Relaxed structures: Sr2TiPbO6

In Sr2TiPbO6, every Ti atom was replaced by Zr, Nb, Sn or Hf. Each began in the structure of Sr2TiPbO6, and the atoms and the lattice relaxed within its symmetry.

Sr2ZrPbO6 (P4/mmm), held on the lattice of Sr2TiPbO6, relaxed in PBE:
{"group": "P4/mmm", "cell": {"a": 4.125, "c": 8.199}, "sites": [["O", "2e", 0, 0.5, 0.5], ["O", "2f", 0, 0.5, 0], ["O", "2g", 0, 0, 0.2545], ["Pb", "1a", 0, 0, 0], ["Sr", "2h", 0.5, 0.5, 0.252], ["Zr", "1b", 0, 0, 0.5]]}
